Relaxed structures: BaTiSe3

In BaTiSe3, every Se atom was replaced by O or Te. Each began in the structure of BaTiSe3, and the atoms and the lattice relaxed within its symmetry.

BaTiSe3 (P3m1), relaxed in PBEsol+U (Quantum ESPRESSO):
{"group": "P3m1", "cell": {"a": 4.568, "c": 7.297}, "sites": [["Ba", "1b", "1/3", "2/3", 0.8093], ["Se", "1a", 0, 0, 0.584], ["Se", "1b", "1/3", "2/3", 0.2752], ["Se", "1c", "2/3", "1/3", 0.0815], ["Ti", "1a", 0, 0, 0.25]]}

BaTiO3 (P3m1), unstable to distortion according to a learned potential, relaxed in PBEsol (VASP):
{"group": "P3m1", "cell": {"a": 3.55, "c": 6.178}, "sites": [["Ba", "1b", "1/3", "2/3", 0.8026], ["O", "1a", 0, 0, 0.562], ["O", "1b", "1/3", "2/3", 0.2931], ["O", "1c", "2/3", "1/3", 0.0667], ["Ti", "1a", 0, 0, 0.2757]]}

BaTiO3 (P3m1), unstable to distortion according to a learned potential, relaxed in PBEsol+U (Quantum ESPRESSO):
{"group": "P3m1", "cell": {"a": 3.573, "c": 6.183}, "sites": [["Ba", "1b", "1/3", "2/3", 0.8007], ["O", "1a", 0, 0, 0.5622], ["O", "1b", "1/3", "2/3", 0.2946], ["O", "1c", "2/3", "1/3", 0.0668], ["Ti", "1a", 0, 0, 0.2757]]}

BaTiTe3 (P3m1), unstable to distortion according to a learned potential, relaxed in PBEsol (VASP):
{"group": "P3m1", "cell": {"a": 4.847, "c": 7.954}, "sites": [["Ba", "1b", "1/3", "2/3", 0.8209], ["Te", "1a", 0, 0, 0.5809], ["Te", "1b", "1/3", "2/3", 0.2778], ["Te", "1c", "2/3", "1/3", 0.0756], ["Ti", "1a", 0, 0, 0.2449]]}

BaTiTe3 (P3m1), unstable to distortion according to a learned potential, relaxed in PBEsol+U (Quantum ESPRESSO):
{"group": "P3m1", "cell": {"a": 4.934, "c": 7.776}, "sites": [["Ba", "1b", "1/3", "2/3", 0.8126], ["Te", "1a", 0, 0, 0.5877], ["Te", "1b", "1/3", "2/3", 0.2816], ["Te", "1c", "2/3", "1/3", 0.0793], ["Ti", "1a", 0, 0, 0.2388]]}

BaTiTe3 (P3m1), unstable to distortion according to a learned potential, relaxed in optB88-vdW (CP2K):
{"group": "P3m1", "cell": {"a": 4.938, "c": 8.172}, "sites": [["Ba", "1b", "1/3", "2/3", 0.8172], ["Te", "1a", 0, 0, 0.5828], ["Te", "1b", "1/3", "2/3", 0.2824], ["Te", "1c", "2/3", "1/3", 0.0677], ["Ti", "1a", 0, 0, 0.25]]}
